Relaxed structures from a DFT study of interstitial Al in RuSi (P213)

They can include metastable forms and reference structures, such as a clean host or a free molecule. Learned potentials proposed many of the starting structures, and made any amorphous part.

A periodic cell (36 Ru and 36 Si atoms), relaxed in HSE06:
72
Lattice="0 -4.7051 -9.4102 -9.4102 0 4.7051 -4.7051 9.4102 0" pbc="T T T"
Ru -5.283 2.922 -7.632
Si -2.765 -2.757 -7.469
Si -5.115 -4.3 -6.647
Si -5.115 0.405 -6.647
Si -5.115 5.11 -6.647
Ru -7.629 -0.572 -6.481
Ru -2.924 -0.572 -6.481
Ru -7.629 4.133 -6.481
Ru -6.482 -2.929 -5.281
Ru -1.777 -2.929 -5.281
Ru -11.187 1.776 -5.281
Ru -6.482 1.776 -5.281
Si -9.002 -1.941 -5.113
Si -4.297 -1.941 -5.113
Si -9.002 2.764 -5.113
Si -4.297 2.764 -5.113
Si -11.352 -0.409 -4.298
Si -6.647 -0.409 -4.298
Si -1.942 -0.409 -4.298
Si -11.352 4.296 -4.298
Si -6.647 4.296 -4.298
Ru -8.833 -4.129 -4.131
Ru -8.833 0.576 -4.131
Ru -4.128 0.576 -4.131
Ru -8.833 5.281 -4.131
Ru -4.128 5.281 -4.131
Ru -9.988 -1.783 -2.927
Ru -5.283 -1.783 -2.927
Ru -9.988 2.922 -2.927
Ru -5.283 2.922 -2.927
Ru -5.283 7.627 -2.927
Si -7.47 -2.757 -2.764
Si -12.175 1.948 -2.764
Si -7.47 1.948 -2.764
Si -2.765 1.948 -2.764
Si -7.47 6.653 -2.764
Si -9.82 0.405 -1.942
Si -5.115 0.405 -1.942
Si -9.82 5.11 -1.942
Si -5.115 5.11 -1.942
Ru -7.629 -0.572 -1.776
Ru -2.924 -0.572 -1.776
Ru -12.334 4.133 -1.776
Ru -7.629 4.133 -1.776
Ru -2.924 4.133 -1.776
Ru -11.187 1.776 -0.575
Ru -6.482 1.776 -0.576
Ru -1.777 1.776 -0.576
Ru -11.187 6.481 -0.576
Ru -6.482 6.481 -0.576
Si -9.002 -1.941 -0.408
Si -9.002 2.764 -0.407
Si -4.297 2.764 -0.408
Si -9.002 7.469 -0.408
Si -4.297 7.469 -0.407
Si -6.647 -0.409 0.407
Si -11.352 4.296 0.407
Si -6.647 4.296 0.407
Si -6.647 9.001 0.407
Ru -8.833 0.576 0.574
Ru -4.128 0.576 0.574
Ru -8.833 5.281 0.574
Ru -4.128 5.281 0.574
Ru -9.988 2.922 1.778
Ru -5.283 2.922 1.778
Ru -9.988 7.627 1.778
Si -7.47 1.948 1.941
Si -12.175 6.653 1.941
Si -7.47 6.653 1.941
Si -9.82 0.405 2.763
Si -9.82 5.11 2.763
Ru -12.334 8.838 2.929

A periodic cell (1 Al, 36 Ru and 36 Si atoms, charge +3), relaxed in HSE06:
73
Lattice="0 -4.7051 -9.4102 -9.4102 0 4.7051 -4.7051 9.4102 0" pbc="T T T"
Ru -5.255 3.024 -7.714
Si -2.71 -2.771 -7.571
Al -5.1 0.784 -6.967
Si -5.113 -4.346 -6.764
Si -5.043 5.153 -6.728
Ru -7.614 4.176 -6.561
Ru -7.576 -0.568 -6.452
Ru -2.935 -0.612 -6.501
Si -5.446 -0.916 -5.534
Ru -6.394 -3.01 -5.36
Ru -1.683 -2.953 -5.316
Ru -11.143 1.802 -5.345
Ru -6.528 1.875 -5.286
Si -8.994 -1.935 -5.158
Si -8.988 2.792 -5.162
Si -3.882 -2.356 -5.148
Si -4.274 2.809 -5.144
Si -11.305 -0.407 -4.376
Si -6.572 4.254 -4.364
Si -1.942 -0.391 -4.303
Si -11.334 4.231 -4.347
Ru -8.773 -4.106 -4.217
Ru -4.167 0.61 -4.174
Ru -4.081 5.272 -4.181
Ru -8.895 0.601 -4.137
Ru -8.764 5.141 -4.12
Si -6.786 -0.117 -3.964
Ru -5.239 -1.799 -3.054
Ru -9.966 -1.785 -2.964
Ru -5.259 7.616 -2.971
Ru -9.965 2.901 -2.933
Ru -5.258 2.936 -2.941
Si -7.423 -2.772 -2.824
Si -12.143 1.951 -2.827
Si -7.509 2.036 -2.764
Si -2.718 1.963 -2.82
Si -7.428 6.612 -2.755
Si -5.074 5.125 -1.99
Ru -2.915 -0.572 -1.858
Si -9.84 0.389 -1.945
Si -5.077 0.419 -1.949
Ru -2.865 4.136 -1.855
Si -9.803 5.077 -1.939
Ru -7.603 -0.573 -1.808
Ru -12.302 4.142 -1.838
Ru -7.612 4.149 -1.772
Ru -11.195 1.773 -0.604
Ru -6.48 1.771 -0.614
Ru -1.746 1.777 -0.637
Ru -11.144 6.494 -0.64
Ru -6.465 6.506 -0.604
Si -4.271 2.781 -0.503
Si -8.961 7.455 -0.464
Si -4.27 7.496 -0.498
Si -8.943 -1.948 -0.418
Si -8.99 2.753 -0.444
Si -6.646 9.021 0.318
Si -6.626 -0.405 0.373
Si -11.309 4.295 0.359
Si -6.61 4.306 0.359
Ru -4.052 5.303 0.411
Ru -8.833 0.561 0.514
Ru -4.121 0.592 0.49
Ru -8.8 5.273 0.568
Ru -9.927 2.918 1.74
Ru -5.261 2.915 1.697
Ru -9.95 7.623 1.709
Si -7.466 1.928 1.873
Si -12.133 6.644 1.883
Si -7.467 6.715 1.885
Si -9.79 0.404 2.709
Si -9.801 5.116 2.726
Ru -12.307 8.837 2.845

A periodic cell (1 Al, 36 Ru and 36 Si atoms, charge +2, net moment 1 μB), relaxed in HSE06:
73
Lattice="0 -4.7051 -9.4102 -9.4102 0 4.7051 -4.7051 9.4102 0" pbc="T T T"
Ru -5.238 3.021 -7.722
Si -2.715 -2.775 -7.563
Al -5.099 0.779 -6.96
Si -5.111 -4.351 -6.76
Si -5.045 5.154 -6.734
Ru -7.615 4.169 -6.593
Ru -2.939 -0.621 -6.493
Ru -7.575 -0.549 -6.449
Si -5.445 -0.923 -5.526
Ru -6.407 -3.021 -5.373
Ru -1.684 -2.953 -5.31
Ru -11.149 1.805 -5.348
Ru -6.528 1.876 -5.282
Si -8.991 -1.93 -5.159
Si -8.983 2.799 -5.163
Si -3.894 -2.379 -5.119
Si -4.274 2.81 -5.146
Si -11.303 -0.405 -4.377
Si -11.321 4.237 -4.35
Si -6.569 4.243 -4.378
Si -1.944 -0.393 -4.303
Ru -8.765 -4.099 -4.215
Ru -4.159 0.621 -4.175
Ru -4.087 5.27 -4.181
Ru -8.901 0.605 -4.143
Ru -8.738 5.091 -4.107
Si -6.792 -0.124 -3.96
Ru -5.229 -1.762 -3.06
Ru -9.973 -1.787 -2.967
Ru -5.261 7.615 -2.97
Ru -9.972 2.894 -2.928
Ru -5.256 2.938 -2.94
Si -7.411 -2.751 -2.828
Si -12.149 1.953 -2.827
Si -7.509 2.033 -2.763
Si -2.718 1.965 -2.817
Si -7.437 6.607 -2.757
Si -5.075 5.125 -1.99
Ru -2.901 -0.572 -1.858
Si -9.853 0.39 -1.95
Si -5.074 0.421 -1.95
Ru -2.862 4.138 -1.856
Si -9.794 5.082 -1.945
Ru -7.636 -0.547 -1.807
Ru -12.298 4.145 -1.836
Ru -7.608 4.141 -1.758
Ru -11.199 1.775 -0.603
Ru -6.479 1.772 -0.611
Ru -1.749 1.781 -0.632
Ru -11.146 6.485 -0.643
Ru -6.464 6.501 -0.606
Si -4.27 2.781 -0.5
Si -8.965 7.455 -0.476
Si -4.268 7.491 -0.502
Si -8.945 -1.945 -0.421
Si -8.993 2.755 -0.439
Si -6.643 9.019 0.322
Si -6.635 -0.407 0.364
Si -11.31 4.301 0.36
Si -6.606 4.304 0.366
Ru -4.047 5.297 0.413
Ru -8.838 0.566 0.526
Ru -4.119 0.588 0.483
Ru -8.79 5.278 0.564
Ru -9.931 2.924 1.743
Ru -5.262 2.912 1.697
Ru -9.959 7.623 1.699
Si -7.466 1.934 1.877
Si -12.136 6.641 1.878
Si -7.46 6.715 1.88
Si -9.789 0.403 2.717
Si -9.796 5.125 2.723
Ru -12.307 8.832 2.843

A periodic cell (1 Al, 36 Ru and 36 Si atoms, charge +1), relaxed in HSE06:
73
Lattice="0 -4.7051 -9.4102 -9.4102 0 4.7051 -4.7051 9.4102 0" pbc="T T T"
Ru -5.25 2.957 -7.699
Si -2.814 -2.774 -7.484
Si -5.072 -4.349 -6.7
Si -5.131 0.408 -6.678
Si -5.157 5.111 -6.706
Ru -2.928 -0.579 -6.492
Ru -7.607 4.171 -6.532
Ru -7.501 -0.616 -6.405
Ru -6.376 -3.037 -5.375
Ru -1.767 -2.918 -5.297
Ru -11.152 1.774 -5.265
Ru -6.372 2.018 -5.333
Si -4.277 -1.978 -5.133
Si -8.963 2.805 -5.105
Si -4.226 2.813 -5.071
Si -11.384 -0.374 -4.265
Si -1.923 -0.424 -4.316
Si -6.34 0.04 -4.331
Si -11.32 4.278 -4.332
Si -6.594 4.307 -4.315
Ru -8.812 -4.066 -4.191
Ru -4.094 0.56 -4.151
Ru -8.814 0.623 -4.107
Ru -8.792 5.257 -4.128
Ru -4.131 5.28 -4.126
Al -7.761 -1.618 -4.023
Ru -10.032 -1.811 -2.983
Ru -5.347 -1.813 -2.947
Ru -9.982 2.941 -2.917
Ru -5.259 2.917 -2.866
Ru -5.284 7.61 -2.921
Si -12.17 1.944 -2.79
Si -7.482 1.998 -2.756
Si -2.814 1.964 -2.793
Si -7.465 6.623 -2.768
Si -7.511 -3.058 -2.38
Si -9.833 0.39 -1.948
Si -5.116 0.359 -1.91
Si -9.77 5.113 -1.926
Si -5.102 5.103 -1.929
Ru -2.949 -0.621 -1.808
Ru -12.313 4.122 -1.783
Ru -7.614 4.128 -1.752
Ru -2.906 4.147 -1.762
Ru -7.653 -0.621 -1.749
Ru -6.51 1.739 -0.577
Ru -1.899 1.7 -0.617
Ru -11.209 1.766 -0.62
Ru -6.475 6.475 -0.582
Ru -11.124 6.447 -0.459
Si -9.026 -1.924 -0.366
Si -9.011 2.741 -0.418
Si -4.32 2.739 -0.447
Si -8.954 7.429 -0.39
Si -4.286 7.463 -0.441
Si -6.642 -0.435 0.441
Si -11.362 4.284 0.443
Si -6.628 4.28 0.43
Si -6.671 8.954 0.373
Ru -4.157 0.525 0.533
Ru -8.834 0.559 0.58
Ru -8.781 5.26 0.612
Ru -4.133 5.282 0.567
Ru -10.057 2.876 1.743
Ru -5.245 2.89 1.742
Ru -9.95 7.595 1.801
Si -7.444 1.928 1.933
Si -7.418 6.665 1.915
Si -12.151 6.613 1.971
Si -9.823 0.362 2.756
Si -9.746 5.125 2.768
Ru -12.321 8.802 2.911
Si -9.396 2.811 3.941

A periodic cell (36 Ru and 36 Si atoms), relaxed in DD-RSH-CAM:
72
Lattice="0 -4.7051 -9.4102 -9.4102 0 4.7051 -4.7051 9.4102 0" pbc="T T T"
Ru -5.274 2.916 -7.625
Si -2.767 -2.759 -7.47
Si -5.118 -4.298 -6.645
Si -5.118 0.407 -6.645
Si -5.118 5.112 -6.645
Ru -7.622 -0.565 -6.489
Ru -2.917 -0.565 -6.489
Ru -7.622 4.14 -6.489
Ru -6.489 -2.923 -5.274
Ru -1.784 -2.923 -5.273
Ru -11.194 1.782 -5.273
Ru -6.489 1.782 -5.273
Si -9.001 -1.939 -5.114
Si -4.296 -1.939 -5.114
Si -9.001 2.766 -5.114
Si -4.296 2.767 -5.114
Si -11.35 -0.41 -4.296
Si -6.645 -0.41 -4.296
Si -1.94 -0.41 -4.296
Si -11.35 4.295 -4.296
Si -6.645 4.295 -4.296
Ru -8.84 -4.135 -4.138
Ru -8.839 0.57 -4.137
Ru -4.135 0.57 -4.138
Ru -8.839 5.275 -4.137
Ru -4.134 5.275 -4.138
Ru -9.98 -1.79 -2.92
Ru -5.274 -1.79 -2.92
Ru -9.98 2.916 -2.92
Ru -5.274 2.915 -2.92
Ru -5.274 7.621 -2.92
Si -7.472 -2.76 -2.765
Si -12.177 1.946 -2.765
Si -7.472 1.946 -2.765
Si -2.767 1.946 -2.765
Si -7.472 6.651 -2.765
Si -9.823 0.407 -1.94
Si -5.118 0.407 -1.94
Si -9.823 5.112 -1.94
Si -5.118 5.112 -1.94
Ru -7.622 -0.565 -1.784
Ru -2.917 -0.565 -1.784
Ru -12.327 4.14 -1.784
Ru -7.622 4.14 -1.784
Ru -2.917 4.14 -1.784
Ru -11.194 1.782 -0.568
Ru -6.489 1.782 -0.568
Ru -1.784 1.782 -0.568
Ru -11.194 6.487 -0.568
Ru -6.489 6.487 -0.568
Si -9.001 -1.939 -0.409
Si -9.001 2.766 -0.409
Si -4.296 2.767 -0.409
Si -9.001 7.471 -0.409
Si -4.296 7.471 -0.409
Si -6.645 -0.411 0.409
Si -11.35 4.295 0.409
Si -6.645 4.295 0.409
Si -6.645 9 0.409
Ru -8.839 0.57 0.568
Ru -4.134 0.57 0.568
Ru -8.84 5.275 0.567
Ru -4.134 5.275 0.568
Ru -9.98 2.916 1.785
Ru -5.274 2.916 1.785
Ru -9.98 7.621 1.785
Si -7.472 1.946 1.94
Si -12.177 6.651 1.94
Si -7.472 6.651 1.94
Si -9.823 0.407 2.765
Si -9.823 5.112 2.765
Ru -12.327 8.845 2.921

A periodic cell (1 Al, 36 Ru and 36 Si atoms, charge +3), relaxed in DD-RSH-CAM:
73
Lattice="0 -4.7051 -9.4102 -9.4102 0 4.7051 -4.7051 9.4102 0" pbc="T T T"
Ru -5.249 3.026 -7.713
Si -2.711 -2.771 -7.57
Al -5.1 0.784 -6.97
Si -5.113 -4.345 -6.762
Si -5.043 5.155 -6.728
Ru -7.607 4.184 -6.571
Ru -7.574 -0.559 -6.459
Ru -2.926 -0.607 -6.503
Si -5.448 -0.921 -5.533
Ru -6.403 -3.017 -5.355
Ru -1.677 -2.949 -5.306
Ru -11.15 1.806 -5.341
Ru -6.531 1.881 -5.284
Si -8.992 -1.931 -5.161
Si -8.986 2.794 -5.165
Si -3.879 -2.361 -5.147
Si -4.275 2.811 -5.147
Si -11.303 -0.41 -4.372
Si -6.572 4.253 -4.364
Si -1.943 -0.392 -4.301
Si -11.334 4.226 -4.344
Ru -8.775 -4.106 -4.224
Ru -4.171 0.611 -4.182
Ru -4.084 5.266 -4.186
Ru -8.903 0.598 -4.145
Ru -8.771 5.13 -4.122
Si -6.787 -0.114 -3.961
Ru -9.961 -1.794 -2.959
Ru -5.237 -1.808 -3.048
Ru -5.256 7.61 -2.965
Ru -9.965 2.891 -2.926
Ru -5.254 2.931 -2.935
Si -7.424 -2.771 -2.824
Si -12.148 1.949 -2.827
Si -7.511 2.035 -2.766
Si -2.72 1.963 -2.821
Si -7.432 6.611 -2.757
Si -5.08 0.419 -1.95
Si -5.077 5.126 -1.99
Ru -2.908 -0.565 -1.863
Si -9.842 0.387 -1.945
Ru -2.857 4.142 -1.859
Si -9.803 5.079 -1.938
Ru -7.596 -0.565 -1.804
Ru -12.294 4.148 -1.841
Ru -7.606 4.155 -1.775
Ru -11.199 1.778 -0.599
Ru -6.486 1.774 -0.608
Ru -1.751 1.782 -0.632
Ru -11.149 6.497 -0.633
Ru -6.471 6.509 -0.599
Si -4.271 2.784 -0.506
Si -8.962 7.459 -0.466
Si -4.271 7.499 -0.499
Si -8.938 -1.945 -0.417
Si -8.989 2.756 -0.445
Si -6.646 9.021 0.319
Si -6.624 -0.406 0.378
Si -11.306 4.293 0.361
Si -6.607 4.306 0.363
Ru -4.053 5.298 0.401
Ru -8.838 0.558 0.508
Ru -4.125 0.59 0.484
Ru -8.802 5.271 0.561
Ru -9.924 2.911 1.744
Ru -5.257 2.906 1.697
Ru -9.948 7.616 1.715
Si -7.468 1.929 1.874
Si -12.136 6.642 1.882
Si -7.467 6.715 1.883
Si -9.792 0.405 2.709
Si -9.803 5.117 2.725
Ru -12.302 8.841 2.84

A periodic cell (1 Al, 36 Ru and 36 Si atoms, charge +2, net moment 1 μB), relaxed in DD-RSH-CAM:
73
Lattice="0 -4.7051 -9.4102 -9.4102 0 4.7051 -4.7051 9.4102 0" pbc="T T T"
Ru -5.228 3.02 -7.732
Si -2.715 -2.778 -7.564
Al -5.107 0.783 -6.968
Si -5.109 -4.348 -6.762
Si -5.046 5.157 -6.74
Ru -7.611 4.183 -6.593
Ru -7.569 -0.552 -6.457
Ru -2.932 -0.614 -6.496
Si -5.445 -0.926 -5.529
Ru -6.398 -3.027 -5.364
Ru -1.676 -2.948 -5.303
Ru -11.149 1.81 -5.343
Ru -6.523 1.888 -5.275
Si -8.995 -1.924 -5.165
Si -8.979 2.803 -5.161
Si -3.884 -2.374 -5.121
Si -4.275 2.813 -5.15
Si -11.301 -0.408 -4.372
Si -6.574 4.248 -4.375
Si -1.943 -0.395 -4.3
Si -11.327 4.229 -4.344
Ru -8.77 -4.098 -4.23
Ru -4.168 0.616 -4.179
Ru -4.089 5.267 -4.185
Ru -8.916 0.602 -4.147
Ru -8.765 5.103 -4.103
Si -6.794 -0.112 -3.961
Ru -5.229 -1.785 -3.054
Ru -9.967 -1.8 -2.965
Ru -5.255 7.611 -2.962
Ru -9.969 2.887 -2.92
Ru -5.254 2.931 -2.932
Si -7.418 -2.76 -2.828
Si -12.154 1.952 -2.826
Si -7.511 2.032 -2.768
Si -2.721 1.965 -2.819
Si -7.434 6.607 -2.76
Si -5.078 5.124 -1.99
Ru -2.903 -0.567 -1.863
Si -9.851 0.383 -1.949
Si -5.083 0.42 -1.95
Ru -2.856 4.146 -1.859
Si -9.8 5.081 -1.934
Ru -7.615 -0.55 -1.807
Ru -7.606 4.149 -1.767
Ru -12.293 4.151 -1.837
Ru -11.202 1.774 -0.601
Ru -6.486 1.777 -0.607
Ru -1.755 1.783 -0.631
Ru -11.152 6.496 -0.635
Ru -6.47 6.506 -0.601
Si -4.268 2.782 -0.506
Si -8.963 7.457 -0.472
Si -4.265 7.494 -0.506
Si -8.939 -1.944 -0.418
Si -8.992 2.755 -0.441
Si -6.647 9.019 0.325
Si -6.629 -0.407 0.372
Si -11.307 4.299 0.362
Si -6.606 4.303 0.366
Ru -4.05 5.293 0.404
Ru -8.839 0.561 0.518
Ru -4.128 0.585 0.477
Ru -8.795 5.274 0.56
Ru -9.93 2.915 1.746
Ru -5.253 2.905 1.696
Ru -9.953 7.616 1.709
Si -7.464 1.931 1.877
Si -12.135 6.64 1.878
Si -7.457 6.718 1.882
Si -9.791 0.406 2.716
Si -9.796 5.122 2.726
Ru -12.301 8.838 2.838

A periodic cell (1 Al, 36 Ru and 36 Si atoms, charge +1), relaxed in DD-RSH-CAM:
73
Lattice="0 -4.7051 -9.4102 -9.4102 0 4.7051 -4.7051 9.4102 0" pbc="T T T"
Ru -5.25 2.951 -7.701
Si -2.814 -2.771 -7.491
Si -5.069 -4.354 -6.698
Si -5.123 0.408 -6.681
Si -5.149 5.114 -6.711
Ru -2.923 -0.569 -6.495
Ru -7.594 4.177 -6.542
Ru -7.542 -0.604 -6.408
Ru -6.365 -3.033 -5.382
Ru -1.771 -2.906 -5.297
Ru -11.161 1.788 -5.251
Ru -6.403 1.977 -5.346
Si -4.267 -1.976 -5.13
Si -8.967 2.815 -5.114
Si -4.242 2.807 -5.088
Si -11.386 -0.373 -4.266
Si -1.913 -0.428 -4.316
Si -6.342 0.042 -4.265
Si -11.325 4.279 -4.323
Si -6.593 4.305 -4.321
Ru -8.796 -4.055 -4.204
Ru -4.093 0.559 -4.159
Ru -8.81 0.619 -4.123
Ru -8.795 5.246 -4.135
Ru -4.146 5.278 -4.141
Al -7.756 -1.646 -4.034
Ru -10.031 -1.809 -2.974
Ru -5.34 -1.826 -2.947
Ru -9.972 2.929 -2.91
Ru -5.26 2.893 -2.881
Ru -5.282 7.6 -2.914
Si -12.171 1.944 -2.783
Si -2.812 1.967 -2.798
Si -7.469 6.621 -2.772
Si -7.487 1.988 -2.741
Si -12.227 6.35 -2.352
Si -9.826 0.391 -1.944
Si -5.114 0.361 -1.905
Si -9.773 5.109 -1.928
Si -5.106 5.1 -1.941
Ru -7.623 -0.61 -1.756
Ru -2.953 -0.625 -1.805
Ru -12.3 4.123 -1.765
Ru -7.606 4.135 -1.762
Ru -2.896 4.17 -1.775
Ru -1.934 1.698 -0.627
Ru -11.199 1.764 -0.603
Ru -6.509 1.756 -0.568
Ru -6.479 6.476 -0.578
Si -4.309 2.745 -0.451
Si -9.024 -1.918 -0.371
Si -8.998 2.736 -0.427
Ru -11.114 6.449 -0.443
Si -8.95 7.43 -0.385
Si -4.282 7.469 -0.443
Si -6.638 -0.435 0.447
Si -11.368 4.278 0.45
Si -6.618 4.279 0.418
Si -6.677 8.952 0.377
Ru -4.173 0.522 0.534
Ru -8.837 0.545 0.575
Ru -8.781 5.248 0.606
Ru -4.137 5.286 0.558
Ru -10.02 2.892 1.744
Ru -5.244 2.899 1.743
Ru -9.941 7.585 1.814
Si -7.442 1.925 1.926
Si -7.425 6.671 1.899
Si -12.159 6.616 1.968
Si -9.82 0.364 2.767
Si -9.762 5.14 2.772
Ru -12.317 8.812 2.904
Si -9.438 2.817 3.964

A periodic cell (1 Al, 36 Ru and 36 Si atoms, charge +1), relaxed in HSE06:
73
Lattice="0 -4.7051 -9.4102 -9.4102 0 4.7051 -4.7051 9.4102 0" pbc="T T T"
Ru -5.256 2.964 -7.702
Si -2.805 -2.766 -7.497
Si -5.068 -4.351 -6.696
Si -5.123 0.409 -6.686
Si -5.143 5.115 -6.715
Ru -2.933 -0.571 -6.49
Ru -7.6 4.166 -6.528
Ru -7.558 -0.613 -6.406
Ru -6.37 -3.029 -5.379
Ru -1.767 -2.911 -5.308
Ru -11.153 1.779 -5.257
Ru -6.398 1.96 -5.349
Si -4.271 -1.978 -5.133
Si -8.968 2.807 -5.111
Si -4.242 2.804 -5.09
Si -11.394 -0.378 -4.271
Si -1.921 -0.426 -4.314
Si -6.347 0.021 -4.28
Si -11.323 4.278 -4.327
Si -6.597 4.312 -4.321
Ru -8.779 -4.058 -4.2
Ru -4.102 0.56 -4.151
Ru -8.799 0.617 -4.107
Ru -8.792 5.254 -4.135
Ru -4.13 5.282 -4.136
Al -7.763 -1.649 -4.028
Ru -10.03 -1.78 -2.969
Ru -5.344 -1.822 -2.945
Ru -9.972 2.934 -2.915
Ru -5.262 2.915 -2.893
Ru -5.284 7.609 -2.922
Si -12.166 1.947 -2.776
Si -2.819 1.971 -2.8
Si -7.465 6.62 -2.773
Si -7.481 1.992 -2.742
Si -12.224 6.345 -2.362
Si -9.823 0.394 -1.939
Si -5.114 0.361 -1.904
Si -9.772 5.108 -1.93
Si -5.104 5.109 -1.942
Ru -2.964 -0.635 -1.808
Ru -12.299 4.12 -1.754
Ru -7.614 4.13 -1.76
Ru -2.913 4.166 -1.776
Ru -7.625 -0.623 -1.748
Ru -1.945 1.696 -0.647
Ru -11.191 1.759 -0.597
Ru -6.503 1.752 -0.576
Ru -6.474 6.476 -0.585
Ru -11.112 6.443 -0.455
Si -9.027 -1.92 -0.369
Si -8.998 2.738 -0.42
Si -4.312 2.744 -0.449
Si -8.949 7.429 -0.38
Si -4.283 7.473 -0.439
Si -6.636 -0.432 0.446
Si -6.62 4.284 0.414
Si -6.675 8.961 0.367
Ru -4.167 0.528 0.541
Si -11.359 4.277 0.452
Ru -8.837 0.549 0.577
Ru -8.777 5.255 0.611
Ru -4.132 5.295 0.564
Ru -5.249 2.909 1.74
Ru -10.016 2.889 1.751
Ru -9.943 7.593 1.807
Si -7.441 1.923 1.927
Si -7.422 6.672 1.902
Si -12.153 6.617 1.97
Si -9.821 0.365 2.771
Si -9.762 5.134 2.771
Ru -12.32 8.805 2.901
Si -9.436 2.794 3.975

A periodic cell (1 Al, 36 Ru and 36 Si atoms, charge +1), relaxed in DD-RSH-CAM:
73
Lattice="0 -4.7051 -9.4102 -9.4102 0 4.7051 -4.7051 9.4102 0" pbc="T T T"
Ru -5.252 2.951 -7.697
Si -2.813 -2.774 -7.488
Si -5.074 -4.349 -6.702
Si -5.129 0.409 -6.681
Si -5.153 5.113 -6.711
Ru -2.924 -0.573 -6.496
Ru -7.601 4.181 -6.541
Ru -7.507 -0.597 -6.407
Ru -6.375 -3.032 -5.374
Ru -1.767 -2.912 -5.294
Ru -11.159 1.782 -5.256
Ru -6.391 2.012 -5.328
Si -4.271 -1.976 -5.132
Si -8.966 2.816 -5.111
Si -4.228 2.815 -5.071
Si -11.382 -0.378 -4.265
Si -1.916 -0.427 -4.315
Si -6.329 0.035 -4.331
Si -11.324 4.276 -4.326
Si -6.595 4.306 -4.314
Ru -8.808 -4.065 -4.2
Ru -4.092 0.558 -4.158
Ru -8.81 0.622 -4.125
Ru -8.796 5.253 -4.131
Ru -4.139 5.273 -4.135
Al -7.763 -1.618 -4.017
Ru -10.027 -1.812 -2.972
Ru -5.345 -1.821 -2.941
Ru -9.975 2.934 -2.914
Ru -5.255 2.903 -2.863
Ru -5.281 7.601 -2.917
Si -12.173 1.943 -2.792
Si -7.48 1.994 -2.756
Si -2.817 1.963 -2.788
Si -7.466 6.621 -2.769
Si -7.509 -3.063 -2.371
Si -9.832 0.392 -1.949
Si -5.117 0.361 -1.909
Si -9.771 5.113 -1.924
Si -5.103 5.102 -1.931
Ru -2.947 -0.618 -1.811
Ru -12.305 4.121 -1.779
Ru -7.608 4.134 -1.756
Ru -2.897 4.159 -1.766
Ru -7.64 -0.615 -1.749
Ru -6.514 1.747 -0.572
Ru -1.914 1.698 -0.615
Ru -11.21 1.768 -0.614
Ru -6.479 6.478 -0.577
Si -9.02 -1.925 -0.368
Si -9.009 2.741 -0.426
Si -4.317 2.743 -0.449
Ru -11.122 6.45 -0.445
Si -8.952 7.433 -0.389
Si -4.285 7.467 -0.441
Si -6.641 -0.435 0.446
Si -11.362 4.277 0.444
Si -6.625 4.279 0.43
Si -6.671 8.955 0.376
Ru -4.166 0.523 0.53
Ru -8.841 0.553 0.574
Ru -8.785 5.253 0.609
Ru -4.138 5.279 0.558
Ru -10.043 2.873 1.744
Ru -5.245 2.886 1.746
Ru -9.946 7.588 1.808
Si -7.45 1.927 1.931
Si -7.423 6.668 1.909
Si -12.157 6.614 1.97
Si -9.827 0.363 2.758
Si -9.758 5.128 2.77
Ru -12.318 8.809 2.907
Si -9.404 2.805 3.941
